Monoclinic PbHgTeSe from first principles

This crystal was derived from MgHgSe2 (Cm) by replacing 50% of the Se by Te in an ordered pattern, then replacing Mg by Pb.

We optimised the atoms and lattice with plane-wave r2SCAN in our DFT code, keeping the symmetry. For comparison we relaxed it with the hybrid HSE06 (our DFT code) and PBEsol (our DFT code).

Computing times, on virtual CPUs of a shared AMD EPYC server
Method | k-points | One run
r2SCAN (our DFT code) | 6×6×3 | 2.2 min on 1 CPU
PBEsol (our DFT code) | 6×6×3 | 76 s on 1 CPU
mBJ (VASP) | 6×6×3 | not given
mTASK (VASP) | 6×6×3 | not given
B1WC (VASP) | 3×3×2 | not given
HSE06 (our DFT code) | 4×4×2 | 81 s on 2 CPUs
One run is the wall time to compute the 8-atom cell from scratch, at fixed geometry with those k-points, plus any analysis of its bands, orbitals and charges, which differs between methods. Semilocal runs correct the energies, forces and stresses of HSE06 (our DFT code) for a coarse k-mesh, and a single run's time leaves them out.

The cell's proportions changed by 30% as it relaxed. A machine-learned potential finds that this structure, once disturbed, distorts and gains at least 28 meV per atom. Spin-orbit coupling is left out of the properties listed below, though the crystal holds Hg, Pb and Te. The HSE06 k-mesh is coarse, which can put its gap about 0.05 eV off.

The crystal is monoclinic (Cm). Its primitive cell in fractional coordinates:
a, b, c = 7.301, 7.301, 9.22 Å; α, β, γ = 101.78°, 101.78°, 37°
Pb 0.0106 0.0106 0.019
Pb 0.2848 0.2848 0.7601
Te 0.0643 0.0643 0.6631
Te 0.3006 0.3006 0.402
Se 0.5469 0.5469 0.2061
Se 0.7973 0.7973 0.9616
Hg 0.5092 0.5092 0.4846
Hg 0.7485 0.7485 0.2337

Property | r2SCAN | HSE06 | PBEsol
Band gap (eV) | 0.98 | 1.26 | 0.71
Formation energy (eV/atom) | −0.296 | −0.308 | −0.182
Volume per atom (Å³) | 36.10 | 36.71 | 34.74
Harmonic-mean electron mass (m_e) | 0.513 | n/a | 0.581

In r2SCAN the gap is indirect; the valence edge is mainly Te p and Se p. mTASK in the program VASP disagrees on the band gap, giving 1.59 eV. Local-orbital LDA in the program SIESTA disagrees on the volume per atom, giving 32.06 Å³.

At 0 K, r2SCAN finds no imaginary vibration at the zone centre, though PBEsol finds it unstable against strain.